Computed properties of Al5Ga3Te3Se3S2 (Pm)

Al5Ga3Te3Se3S2 was built from In8Te3Se3S2 (Pm; itself made from InSe by substitution) by replacing In by Ga, then replacing 62.5% of the Ga by Al in an ordered pattern.

Structure relaxed by r2SCAN+D3(BJ) in the program VASP. Also run on that structure: the hybrid HSE06@PBE (GPAW). Relaxed separately: PBE+D3(BJ) (GPAW).

Computing times, on virtual CPUs of a shared server
Method | k-points | One run
r2SCAN+D3(BJ) (VASP) | 4×7×2 | not given
r2SCAN+D3(BJ) (GPAW) | 4×7×2 | 3.9 min on 8 CPUs
PBE+D3(BJ) (GPAW) | 4×7×2 | 3.4 min on 2 CPUs
r2SCAN (GPAW) | 4×7×2 | 7.2 min on 2 CPUs
HSE06@PBE (GPAW) | 2×4×1 | 55 s on 4 CPUs
One run is the wall time to compute the 16-atom cell from scratch, at fixed geometry with those k-points, plus any analysis of its bands, orbitals and charges, which differs between methods.

Spin-orbit coupling is left out of the properties listed below, though the crystal holds Te. The formation energy's elemental references include the S8 molecule.

The crystal is monoclinic (Pm). Its primitive cell in fractional coordinates:
a, b, c = 6.62, 3.827, 16.541 Å; α, β, γ = 90°, 90.93°, 90°
S 0.1811 0 0.1392
S 0.8189 0 0.3622
Se 0.3279 0.5 0.638
Se 0.6843 0.5 0.1503
Se 0.8322 0 0.6429
Al 0.9879 0.5 0.5722
Al 0.9711 0.5 0.4172
Al 0.3425 0.5 0.0891
Al 0.4995 0 0.5763
Al 0.8429 0 0.9275
Ga 0.3364 0.5 0.939
Ga 0.5005 0 0.4264
Ga 0.8454 0 0.0774
Te 0.1763 0 0.8502
Te 0.3225 0.5 0.3422
Te 0.6638 0.5 0.85

Method | Band gap (eV) | Formation energy (eV/atom) | Volume per atom (Å³) | Harmonic-mean electron mass (m_e)
r2SCAN+D3(BJ) | 1.30 | −0.665 | 26.19 | 0.504
HSE06@PBE | 1.60 | n/a | n/a | n/a
PBE+D3(BJ) | 0.89 | −0.536 | 25.81 | 0.484

In r2SCAN+D3(BJ) the gap is indirect.

At 0 K, the machine-learned potential PET-OMAD-S+D3(BJ) finds no imaginary vibration in a supercell of 64 atoms. Its r2SCAN+D3(BJ) energy of mixing from Ga8Te3Se3S2 and Al8Te3Se3S2 in the Pm structure is −22 meV/atom.